Relaxed structures: TiWMoC2

One point defect at a time was put into TiWMoC2: C vacancy (next to 3 Mo and 3 W); H interstitial. The perfect cell has 35 atoms. Its lattice was held, and the atoms relaxed.

TiWMoC2 (R3m), relaxed in r2SCAN (VASP):
{"group": "R3m", "cell": {"a": 3.024, "c": 22.125}, "sites": [["C", "3a", 0, 0, 0.393], ["C", "3a", 0, 0, 0.6065], ["Mo", "3a", 0, 0, 0.0025], ["Ti", "3a", 0, 0, 0.7791], ["W", "3a", 0, 0, 0.2189]]}

TiWMoC2 (R3m), relaxed in PBEsol (VASP):
{"group": "R3m", "cell": {"a": 3.0, "c": 22.02}, "sites": [["C", "3a", 0, 0, 0.3931], ["C", "3a", 0, 0, 0.6069], ["Mo", "3a", 0, 0, 0.0025], ["Ti", "3a", 0, 0, 0.7788], ["W", "3a", 0, 0, 0.2188]]}

A neutral C vacancy (next to 3 Mo and 3 W) in TiWMoC2 (R3m), 35-atom cell, relaxed in r2SCAN (VASP):
{"group": "R3", "cell": {"a": 8.001, "c": 22.125}, "sites": [["C", "3a", 0, 0, 0.8937], ["C", "9b", 0.0475, 0.8094, 0.5593], ["C", "9b", 0.0499, 0.8095, 0.347], ["C", "9b", 0.141, 0.4286, 0.8936], ["C", "9b", 0.1438, 0.4279, 0.6797], ["Mo", "3a", 0, 0, 0.2846], ["Mo", "9b", 0.0432, 0.8044, 0.9516], ["Mo", "9b", 0.1451, 0.4316, 0.2841], ["Ti", "3a", 0, 0, 0.5068], ["Ti", "9b", 0.0472, 0.8084, 0.1726], ["Ti", "9b", 0.1427, 0.428, 0.5068], ["W", "3a", 0, 0, 0.0659], ["W", "9b", 0.0459, 0.8148, 0.7301], ["W", "9b", 0.1406, 0.4278, 0.0653]]}

A neutral C vacancy (next to 3 Mo and 3 W) in TiWMoC2 (R3m), 35-atom cell, relaxed in PBEsol (VASP):
{"group": "R3", "cell": {"a": 7.939, "c": 22.02}, "sites": [["C", "3a", 0, 0, 0.7507], ["C", "9b", 0.0475, 0.8094, 0.4167], ["C", "9b", 0.05, 0.8096, 0.2036], ["C", "9b", 0.141, 0.4284, 0.7505], ["C", "9b", 0.1434, 0.4276, 0.5364], ["Mo", "3a", 0, 0, 0.1417], ["Mo", "9b", 0.044, 0.8056, 0.8085], ["Mo", "9b", 0.1434, 0.4295, 0.1409], ["Ti", "3a", 0, 0, 0.3645], ["Ti", "9b", 0.047, 0.8083, 0.0301], ["Ti", "9b", 0.1429, 0.4278, 0.3641], ["W", "3a", 0, 0, 0.9232], ["W", "9b", 0.0461, 0.8153, 0.5875], ["W", "9b", 0.1416, 0.4282, 0.923]]}

A neutral H interstitial in TiWMoC2 (R3m), 35-atom cell, relaxed in r2SCAN (VASP):
{"group": "R3", "cell": {"a": 8.001, "c": 22.125}, "sites": [["C", "3a", 0, 0, 0.2533], ["C", "3a", 0, 0, 0.4661], ["C", "9b", 0.0474, 0.8091, 0.9199], ["C", "9b", 0.0498, 0.812, 0.1334], ["C", "9b", 0.1409, 0.4255, 0.2519], ["C", "9b", 0.1433, 0.4289, 0.4664], ["H", "3a", 0, 0, 0.7159], ["Mo", "3a", 0, 0, 0.8582], ["Mo", "9b", 0.0485, 0.8103, 0.5232], ["Mo", "9b", 0.1427, 0.4271, 0.8564], ["Ti", "3a", 0, 0, 0.0799], ["Ti", "9b", 0.0488, 0.8061, 0.748], ["Ti", "9b", 0.1433, 0.4291, 0.0802], ["W", "3a", 0, 0, 0.6365], ["W", "9b", 0.0481, 0.809, 0.3076], ["W", "9b", 0.1421, 0.4277, 0.6406]]}

A neutral H interstitial in TiWMoC2 (R3m), 35-atom cell, relaxed in PBEsol (VASP):
{"group": "R3", "cell": {"a": 7.939, "c": 22.02}, "sites": [["C", "3a", 0, 0, 0.0416], ["C", "3a", 0, 0, 0.8282], ["C", "9b", 0.0473, 0.8091, 0.4949], ["C", "9b", 0.05, 0.8121, 0.7087], ["C", "9b", 0.1404, 0.4252, 0.8269], ["C", "9b", 0.1434, 0.4289, 0.0417], ["H", "3a", 0, 0, 0.292], ["Mo", "3a", 0, 0, 0.4333], ["Mo", "9b", 0.0481, 0.81, 0.0986], ["Mo", "9b", 0.1433, 0.4275, 0.4318], ["Ti", "3a", 0, 0, 0.6557], ["Ti", "9b", 0.0488, 0.8062, 0.3236], ["Ti", "9b", 0.1433, 0.4291, 0.656], ["W", "3a", 0, 0, 0.2119], ["W", "9b", 0.0481, 0.8092, 0.8831], ["W", "9b", 0.142, 0.4279, 0.2161]]}
